Relaxed structures: HfRuNiSi2

In HfRuNiSi2, every Ni atom was replaced by Pd or Pt. Each began in the structure of HfRuNiSi2, and the atoms and the lattice relaxed within its symmetry.

HfRuNiSi2 (I-4m2), relaxed in PBEsol (VASP):
{"group": "I-4m2", "cell": {"a": 3.784, "c": 9.852}, "sites": [["Hf", "2a", 0, 0, 0], ["Ni", "2c", 0, 0.5, 0.25], ["Ru", "2d", 0, 0.5, 0.75], ["Si", "4e", 0, 0, 0.3835]]}

HfRuPtSi2 (I-4m2), relaxed in PBEsol (VASP):
{"group": "I-4m2", "cell": {"a": 3.929, "c": 9.854}, "sites": [["Hf", "2a", 0, 0, 0], ["Pt", "2c", 0, 0.5, 0.25], ["Ru", "2d", 0, 0.5, 0.75], ["Si", "4e", 0, 0, 0.3851]]}

HfRuPdSi2 (I-4m2), held on the lattice of HfRuNiSi2, relaxed in PBEsol (VASP):
{"group": "I-4m2", "cell": {"a": 3.784, "c": 9.852}, "sites": [["Hf", "2a", 0, 0, 0], ["Pd", "2c", 0, 0.5, 0.25], ["Ru", "2d", 0, 0.5, 0.75], ["Si", "4e", 0, 0, 0.3873]]}
